Relaxed structures: GaSe

Biaxial strain was applied to GaSe in the (0001) plane. Positive strain is tensile. The atoms and the rest of the lattice relaxed, so that the only stress is the imposed one.

GaSe (R3m), -1.2% biaxial strain in the (0001) plane, relaxed in r2SCAN+D3(BJ) (VASP):
{"group": "R3m", "cell": {"a": 3.709, "c": 24.243}, "sites": [["Ga", "3a", 0, 0, 0.0499], ["Ga", "3a", 0, 0, 0.9498], ["Se", "3a", 0, 0, 0.2346], ["Se", "3a", 0, 0, 0.4318]]}

GaSe (R3m), -1.2% biaxial strain in the (0001) plane, relaxed in rev-vdW-DF2 (VASP):
{"group": "R3m", "cell": {"a": 3.747, "c": 24.185}, "sites": [["Ga", "3a", 0, 0, 0.0508], ["Ga", "3a", 0, 0, 0.9496], ["Se", "3a", 0, 0, 0.5666], ["Se", "3a", 0, 0, 0.7671]]}

GaSe (R3m), -1.2% biaxial strain in the (0001) plane, relaxed in LDA (GPAW):
{"group": "R3m", "cell": {"a": 3.68, "c": 23.637}, "sites": [["Ga", "3a", 0, 0, 0.0512], ["Ga", "3a", 0, 0, 0.9492], ["Se", "3a", 0, 0, 0.5654], ["Se", "3a", 0, 0, 0.7682]]}

GaSe (R3m), +1.2% biaxial strain in the (0001) plane, relaxed in r2SCAN+D3(BJ) (VASP):
{"group": "R3m", "cell": {"a": 3.799, "c": 23.889}, "sites": [["Ga", "3a", 0, 0, 0.0511], ["Ga", "3a", 0, 0, 0.9493], ["Se", "3a", 0, 0, 0.5684], ["Se", "3a", 0, 0, 0.7652]]}

GaSe (R3m), +1.2% biaxial strain in the (0001) plane, relaxed in rev-vdW-DF2 (VASP):
{"group": "R3m", "cell": {"a": 3.838, "c": 23.805}, "sites": [["Ga", "3a", 0, 0, 0.0517], ["Ga", "3a", 0, 0, 0.9487], ["Se", "3a", 0, 0, 0.5666], ["Se", "3a", 0, 0, 0.767]]}

GaSe (R3m), +1.2% biaxial strain in the (0001) plane, relaxed in LDA (GPAW):
{"group": "R3m", "cell": {"a": 3.769, "c": 23.194}, "sites": [["Ga", "3a", 0, 0, 0.0518], ["Ga", "3a", 0, 0, 0.9478], ["Se", "3a", 0, 0, 0.2317], ["Se", "3a", 0, 0, 0.4347]]}

GaSe (R3m), +2.4% biaxial strain in the (0001) plane, relaxed in r2SCAN+D3(BJ) (VASP) (doubtful):
{"group": "R3m", "cell": {"a": 3.844, "c": 23.66}, "sites": [["Ga", "3a", 0, 0, 0.0512], ["Ga", "3a", 0, 0, 0.9484], ["Se", "3a", 0, 0, 0.2347], ["Se", "3a", 0, 0, 0.4317]]}

GaSe (R3m), +2.4% biaxial strain in the (0001) plane, relaxed in rev-vdW-DF2 (VASP):
{"group": "R3m", "cell": {"a": 3.883, "c": 23.588}, "sites": [["Ga", "3a", 0, 0, 0.0519], ["Ga", "3a", 0, 0, 0.9477], ["Se", "3a", 0, 0, 0.2329], ["Se", "3a", 0, 0, 0.4335]]}

GaSe (R3m), +2.4% biaxial strain in the (0001) plane, relaxed in LDA (GPAW):
{"group": "R3m", "cell": {"a": 3.814, "c": 22.961}, "sites": [["Ga", "3a", 0, 0, 0.0528], ["Ga", "3a", 0, 0, 0.9476], ["Se", "3a", 0, 0, 0.5652], ["Se", "3a", 0, 0, 0.7684]]}

GaSe (R3m), +2.4% biaxial strain in the (0001) plane, other dimensions held, relaxed in r2SCAN+D3(BJ) (VASP):
{"group": "R3m", "cell": {"a": 3.844, "c": 24.084}, "sites": [["Ga", "3a", 0, 0, 0.0504], ["Ga", "3a", 0, 0, 0.9492], ["Se", "3a", 0, 0, 0.2361], ["Se", "3a", 0, 0, 0.4302]]}

GaSe (R3m), +2.4% biaxial strain in the (0001) plane, other dimensions held, relaxed in rev-vdW-DF2 (VASP):
{"group": "R3m", "cell": {"a": 3.883, "c": 23.991}, "sites": [["Ga", "3a", 0, 0, 0.0511], ["Ga", "3a", 0, 0, 0.9485], ["Se", "3a", 0, 0, 0.2343], ["Se", "3a", 0, 0, 0.4321]]}

GaSe (R3m), +2.4% biaxial strain in the (0001) plane, other dimensions held, relaxed in LDA (GPAW):
{"group": "R3m", "cell": {"a": 3.814, "c": 23.421}, "sites": [["Ga", "3a", 0, 0, 0.0519], ["Ga", "3a", 0, 0, 0.9485], ["Se", "3a", 0, 0, 0.5669], ["Se", "3a", 0, 0, 0.7667]]}
